Relaxed structures: RbICl

Superlattices of RbICl and RbIBr were built with (100) interfaces. Each has n planes of Cl and then n of Br, and n was varied. Indices refer to the conventional cell of the ordered crystal (P-1). Each stands free: its atoms and lattice relaxed, so the two kinds of layer share one in-plane lattice. The two pure crystals are given unstrained, in the same structure.

RbICl (P-1), relaxed in rev-vdW-DF2 (VASP):
{"group": "P-1", "cell": {"a": 4.543, "b": 4.566, "c": 11.718, "alpha": 78.89, "beta": 84.91, "gamma": 89.97}, "sites": [["Cl", "2i", 0.2688, 0.3079, 0.8821], ["I", "2i", 0.4124, 0.4392, 0.6201], ["Rb", "2i", 0.2129, 0.1673, 0.1676]]}

RbICl (P-1), relaxed in LDA (SIESTA):
{"group": "P-1", "cell": {"a": 4.42, "b": 4.421, "c": 11.536, "alpha": 100.96, "beta": 99.89, "gamma": 90.01}, "sites": [["Cl", "2i", 0.2998, 0.8049, 0.1112], ["I", "2i", 0.4318, 0.9364, 0.3737], ["Rb", "2i", 0.1707, 0.6641, 0.8264]]}

Rb2I2BrCl (Cm), 1 + 1 superlattice, relaxed in PBEsol (our DFT code):
{"group": "Cm", "cell": {"a": 22.836, "b": 4.713, "c": 4.691, "beta": 91.13}, "sites": [["Br", "2a", 0.1881, 0.5, 0.7582], ["Cl", "2a", 0.3128, 0, 0.2471], ["I", "2a", 0.0562, 0.5, 0.582], ["I", "2a", 0.4397, 0, 0.3977], ["Rb", "2a", 0.1675, 0, 0.2512], ["Rb", "2a", 0.3357, 0.5, 0.7638]]}

Rb2I2BrCl (P-1), 2 + 2 superlattice, relaxed in PBEsol (our DFT code):
{"group": "P-1", "cell": {"a": 4.685, "b": 9.385, "c": 11.67, "alpha": 88.73, "beta": 78.52, "gamma": 89.97}, "sites": [["Br", "2i", 0.3119, 0.6201, 0.8736], ["Cl", "2i", 0.31, 0.1219, 0.8776], ["I", "2i", 0.4412, 0.1958, 0.6156], ["I", "2i", 0.4413, 0.7103, 0.6169], ["Rb", "2i", 0.1654, 0.6359, 0.1716], ["Rb", "2i", 0.1692, 0.112, 0.1637]]}

RbIBr (C2/m), relaxed in PBEsol (our DFT code):
{"group": "C2/m", "cell": {"a": 23.021, "b": 4.792, "c": 4.784, "beta": 90.29}, "sites": [["Br", "4i", 0.187, 0.5, 0.2334], ["I", "4i", 0.0573, 0.5, 0.4054], ["Rb", "4i", 0.1641, 0, 0.7405]]}
